Computed properties of Sr2Y2Ag2SeSTe4 (Amm2)

Sr2Y2Ag2SeSTe4 was built from SrYCuSeTe2 (Cmcm) by replacing 50% of the Se by S in an ordered pattern, then replacing Cu by Ag.

We optimised the atoms and lattice with plane-wave r2SCAN in VASP, keeping the symmetry. We then ran the hybrid HSE06 (VASP) on the result. For comparison we relaxed it with PBEsol (GPAW).

Computing times, on virtual CPUs of a shared Intel Xeon server
Method | k-points | One run
r2SCAN (VASP) | 6×6×3 | not given
r2SCAN (GPAW) | 6×6×3 | 26 min on 8 CPUs
PBEsol (GPAW) | 6×6×3 | 4 min on 4 CPUs
LAK (VASP) | 6×6×3 | not given
MS1 (VASP) | 6×6×3 | not given
HSE06 (VASP) | 4×4×2 | not given
One run is the wall time to compute the 12-atom cell from scratch, at fixed geometry with those k-points, plus any analysis of its bands, orbitals and charges, which differs between methods.

Spin-orbit coupling is left out of the properties listed below, though the crystal holds Te. The formation energy's elemental references include the S8 molecule.

Property | r2SCAN | HSE06 | PBEsol
Band gap (eV) | 1.27 | 1.65 | 0.71
Formation energy (eV/atom) | −1.553 | n/a | −1.345
Volume per atom (Å³) | 28.60 | n/a | 27.09
Harmonic-mean electron mass (m_e) | 0.515 | n/a | 0.527
Harmonic-mean hole mass (m_e) | 0.40 | n/a | 0.28

In r2SCAN the gap is indirect; the conduction edge is mainly Y d.

At 0 K, the machine-learned potential MACE-MPA-0 finds no imaginary vibration in a supercell of 48 atoms.

{"space_group": "Amm2 (No. 38)", "abc_angstrom": [10.756, 4.384, 14.558], "angles": [90, 90, 90], "sites": [["Ag", "2b", 0.5, 0, 0.5186], ["Ag", "2a", 0, 0, 0.4762], ["S", "2b", 0.5, 0, 0.9233], ["Se", "2a", 0, 0, 0.0793], ["Sr", "2b", 0.5, 0, 0.2704], ["Sr", "2a", 0, 0, 0.7353], ["Y", "4c", 0.2557, 0, 0.9992], ["Te", "4c", 0.1971, 0, 0.3541], ["Te", "4c", 0.3073, 0, 0.6451]]}